Zr2FePd3 (R-3m)

This crystal was derived from Hf2FePt3 (R-3m; itself made from Zr2FeCo3 by substitution) by replacing Hf by Zr, then replacing Pt by Pd.

How was it computed?
The geometry is from PBEsol (Quantum ESPRESSO, 45 Ry cutoff) under symmetry constraints. Values from the machine-learned potential PET-OMat-S follow a separate relaxation.

Computing times, on virtual CPUs of a shared server
Method | k-points | One run
PBEsol (Quantum ESPRESSO) | 9×9×9 | 6.9 min on 8 CPUs
PET-OMat-S | n/a | under 1 s on 1 CPU
One run is the wall time to compute the 6-atom cell from scratch, at fixed geometry with those k-points, plus any analysis of its bands, orbitals and charges, which differs between methods.

The density of states is a broadened average over interpolated bands, and can be 20% or more from the value at the Fermi level itself. The spins were started parallel, and another order may lie lower.

Where are the atoms?
data_Zr2FePd3
_symmetry_space_group_name_H-M 'R-3m'
_symmetry_Int_Tables_number 166
_cell_length_a 5.256
_cell_length_b 5.256
_cell_length_c 12.269
_cell_angle_alpha 90
_cell_angle_beta 90
_cell_angle_gamma 120
loop_
_atom_site_label
_atom_site_fract_x
_atom_site_fract_y
_atom_site_fract_z
Fe1 0 0 0.5
Zr1 0 0 0.1278
Pd1 0 0.5 0

What does the calculation predict?
Property | Method and value
Formation energy (eV/atom) | PBEsol gives −0.431, PET-OMat-S gives −0.442
Spin moment per atom (μB) | PBEsol gives 0.27
Volume per atom (Å³) | PBEsol gives 16.30, PET-OMat-S gives 16.88
Bulk modulus (GPa) | PET-OMat-S gives 147
Density of states at E_F (states/eV per atom) | PBEsol gives 1.08

It has no band gap in PBEsol, and the states at the Fermi level are mainly Zr d, Fe d and Pd d. The force field EAM disagrees on the bulk modulus, giving 202 GPa.

What is known of its stability?
At 0 K, PET-OMat-S finds a vibration that is very soft or unstable.